Crystal record: W2Mo2S7Se (Pm)

The starting structure is that of MoS2 (P6_3/mmc), with 1/8 of the S replaced by Se and 1/2 of the Mo replaced by W in one ordered arrangement.

Structure relaxed by PBE+D3(BJ) in the program VASP. Also run on that structure: the hybrid HSE06@PBE (GPAW). Relaxed separately: the machine-learned potential PET-OMAD-S+D3(BJ).

Computing times, on virtual CPUs of a shared server
Method | k-points | One run
PBE+D3(BJ) (VASP) | 5×9×2 | not given
GLLB-SC (GPAW) | 5×9×2 | 3.6 min on 2 CPUs
HSE06@PBE (GPAW) | 3×5×1 | 2.3 min on 2 CPUs
PET-OMAD-S+D3(BJ) | n/a | under 1 s on 1 CPU
One run is the wall time to compute the 12-atom cell from scratch, at fixed geometry with those k-points, plus any analysis of its bands, orbitals and charges, which differs between methods.

The HSE06@PBE k-mesh misses a band edge, which was reached by a step of 0.21 eV along the PBE+D3(BJ) bands. Spin-orbit coupling is left out of the properties listed below, though the crystal holds W. The formation energy's elemental references include the S8 molecule.

The crystal is monoclinic (Pm). Its primitive cell in fractional coordinates:
a, b, c = 5.483, 3.168, 12.204 Å; α, β, γ = 90°, 90.05°, 90°
S 0.1678 0.5 0.3766
S 0.1664 0.5 0.1201
S 0.8338 0.5 0.8807
S 0.6663 0 0.3764
S 0.333 0 0.6258
S 0.6667 0 0.1202
S 0.3328 0 0.8829
Se 0.8336 0.5 0.6123
Mo 0.1698 0.5 0.7539
Mo 0.8327 0.5 0.2485
W 0.663 0 0.7543
W 0.3342 0 0.2482

Property | PBE+D3(BJ) | HSE06@PBE | PET-OMAD-S+D3(BJ)
Band gap (eV) | 0.78 | 1.25 | n/a
Formation energy (eV/atom) | −0.932 | n/a | −1.006
Volume per atom (Å³) | 17.67 | n/a | 16.71
Bulk modulus (GPa) | n/a | n/a | 79

In PBE+D3(BJ) the gap is indirect; the valence edge is mainly Mo d, W d and S p; the conduction edge is mainly Mo d. The tight-binding model GFN1-xTB disagrees on the bulk modulus, giving 57 GPa.

At 0 K, PET-OMAD-S+D3(BJ) finds no imaginary vibration in a supercell of 48 atoms.